Crystal record: TiPtSi2 (Pmmm)

The starting structure is that of TiSi (Pnma), with 1/2 of the Ti replaced by Pt in one ordered arrangement.

How was it computed?
VASP relaxed the cell in PBEsol, with PBE PAW potentials (Si, Ti_sv, Pt), a 450 eV cutoff, Gaussian smearing of 0.1 eV. That geometry also served for LAK (VASP). A copy was also relaxed with the machine-learned potential PET-OMat-S.

Computing times, on virtual CPUs of a shared server
Method | k-points | One run
PBEsol (VASP) | 10×9×5 | 3.6 min on 1 CPU
LAK (VASP) | 10×9×5 | 5.8 min on 2 CPUs
PET-OMat-S | n/a | under 1 s on 1 CPU
One run is the wall time to compute the 8-atom cell from scratch, at fixed geometry with those k-points, plus any analysis of its bands, orbitals and charges, which differs between methods.

A machine-learned potential finds that this structure, once disturbed, distorts and gains at least 13 meV per atom. The density of states is a broadened average over interpolated bands, and can be 20% or more from the value at the Fermi level itself. The k-mesh alone can make changes of about 3% in the density of states, so its trend here is hardly resolved.

Where are the atoms?
data_TiPtSi2
_symmetry_space_group_name_H-M 'Pmmm'
_symmetry_Int_Tables_number 47
_cell_length_a 3.486
_cell_length_b 3.843
_cell_length_c 4.158
_cell_angle_alpha 90
_cell_angle_beta 90
_cell_angle_gamma 90
loop_
_atom_site_label
_atom_site_fract_x
_atom_site_fract_y
_atom_site_fract_z
Si1 0 0 0.5
Si2 0 0.5 0
Ti1 0.5 0.5 0.5
Pt1 0.5 0 0

What does the calculation predict?
Method | Formation energy (eV/atom) | Volume per atom (Å³) | Bulk modulus (GPa) | Density of states within 0.4 eV of E_F (states/eV per atom)
PBEsol | −0.663 | 13.93 | n/a | 0.56
PET-OMat-S | −0.566 | 14.34 | 151 | n/a
LAK | n/a | n/a | n/a | 0.51

It has no band gap in PBEsol, and the states at the Fermi level are mainly Ti d and Pt d.

What is known of its stability?
At 0 K, PET-OMat-S finds it unstable, with imaginary vibration in a supercell of 32 atoms (down to 82i cm⁻¹).